Computed properties of SrZrPI (R3m)

The starting structure is that of SmSe (Fm-3m), with Sm replaced by equal parts of Sr and Zr and Se replaced by equal parts of P and I in one ordered arrangement.

The geometry is from r2SCAN (VASP, 450 eV cutoff) under symmetry constraints. Single-point runs followed with the hybrid HSE06 (VASP). Values from PBEsol (GPAW) and the machine-learned potential PET-OMat-S follow a separate relaxation.

Computing times, on virtual CPUs of a shared AMD EPYC server
Method | k-points | One run
r2SCAN (VASP) | 10×10×10 | not given
r2SCAN (GPAW) | 10×10×10 | 28 min on 2 CPUs
PBEsol (GPAW) | 10×10×10 | 7.1 min on 2 CPUs
r2SCAN+rVV10 (VASP) | 10×10×10 | not given
v2-sregTM (VASP) | 10×10×10 | not given
HSE12 (VASP) | 10×10×10 | not given
HSE06 (VASP) | 10×10×10 | not given
PET-OMat-S | n/a | under 1 s on 1 CPU
One run is the wall time to compute the 4-atom cell from scratch, at fixed geometry with those k-points, plus any analysis of its bands, orbitals and charges, which differs between methods. HSE12 (VASP) takes its exact exchange from every second k-point along each axis. HSE06 (VASP) takes its exact exchange from every second k-point along each axis.

The formation energy's elemental references include the I2 molecule and orthorhombic P. The Fermi velocity is from interpolated bands, which at times puts it 10 to 20% too low. HSE06 tends to make a metal's bands too wide and its moments too large, so a GGA is often nearer to measurement. The density of states is a broadened average over interpolated bands, and can be 20% or more from the value at the Fermi level itself.

Property | r2SCAN | HSE06 | PBEsol | PET-OMat-S
Formation energy (eV/atom) | −1.252 | n/a | −1.162 | −1.072
Volume per atom (Å³) | 27.62 | n/a | 26.31 | 27.54
Bulk modulus (GPa) | n/a | n/a | n/a | 44
Density of states at E_F (states/eV per atom) | 0.38 | 0.25 | 0.45 | n/a
Mean Fermi velocity (10⁵ m/s) | 1.6 | 1.8 | 1.9 | n/a

It has no band gap in r2SCAN, and the states at the Fermi level are mainly Zr d. It has none in HSE12 or HSE06 either.

At 0 K, PET-OMat-S finds no imaginary vibration in a supercell of 16 atoms.

data_SrZrPI
_symmetry_space_group_name_H-M 'R3m'
_symmetry_Int_Tables_number 160
_cell_length_a 4.102
_cell_length_b 4.102
_cell_length_c 22.751
_cell_angle_alpha 90
_cell_angle_beta 90
_cell_angle_gamma 120
loop_
_atom_site_label
_atom_site_fract_x
_atom_site_fract_y
_atom_site_fract_z
P1 0 0 0.5129
Sr1 0 0 0.7697
Zr1 0 0 0.2263
I1 0 0 0.9911